Relaxed structures: TaMoSe4

In a sheet of TaMoSe4, every Se atom was replaced by S or Te. Each began in the structure of TaMoSe4, and the atoms and the in-plane lattice relaxed within its symmetry.

A sheet of TaMoSe4, relaxed in rev-vdW-DF2 (VASP):
6
Lattice="5.8677 0 0 0 3.3832 0 0 0 16.364" pbc="T T F"
Se 3.933 0 6.507
Se 0.954 1.692 6.511
Mo 0.009 0 8.182
Ta 2.931 1.692 8.182
Se 3.933 0 9.856
Se 0.954 1.692 9.852

A sheet of TaMoS4, relaxed in rev-vdW-DF2 (VASP):
6
Lattice="5.6485 0 0 0 3.2575 0 0 0 16.1826" pbc="T T F"
S 3.786 0 6.527
S 0.917 1.629 6.546
Mo 5.642 0 8.091
Ta 2.839 1.629 8.091
S 0.917 1.629 9.637
S 3.786 0 9.656

A sheet of TaMoTe4, relaxed in PBEsol (Quantum ESPRESSO):
6
Lattice="6.1433 0 0 0 3.5503 0 0 0 16.6676" pbc="T T F"
Te 4.111 0 6.434
Te 1.006 1.775 6.559
Mo 6.062 0 8.334
Ta 3.157 1.775 8.334
Te 1.006 1.775 10.109
Te 4.111 0 10.233

A sheet of TaMoTe4, relaxed in rev-vdW-DF2 (VASP):
6
Lattice="6.1967 0 0 0 3.5831 0 0 0 16.6676" pbc="T T F"
Te 4.146 0 6.426
Te 1.015 1.792 6.555
Mo 6.109 0 8.334
Ta 3.191 1.792 8.334
Te 1.015 1.792 10.113
Te 4.146 0 10.242

A sheet of TaMoS4, held on the lattice of TaMoSe4, relaxed in PBEsol (Quantum ESPRESSO):
6
Lattice="5.8114 0 0 0 3.3489 0 0 0 16.364" pbc="T T F"
S 3.898 0 6.664
S 0.941 1.674 6.69
Mo 5.801 0 8.182
Ta 2.922 1.674 8.182
S 3.898 0 9.699
S 0.941 1.674 9.674

A sheet of TaMoS4, held on the lattice of TaMoSe4, relaxed in rev-vdW-DF2 (VASP):
6
Lattice="5.8679 0 0 0 3.3832 0 0 0 16.364" pbc="T T F"
S 3.932 0 6.656
S 0.954 1.692 6.681
Mo 5.857 0 8.182
Ta 2.952 1.692 8.182
S 3.932 0 9.708
S 0.954 1.692 9.682
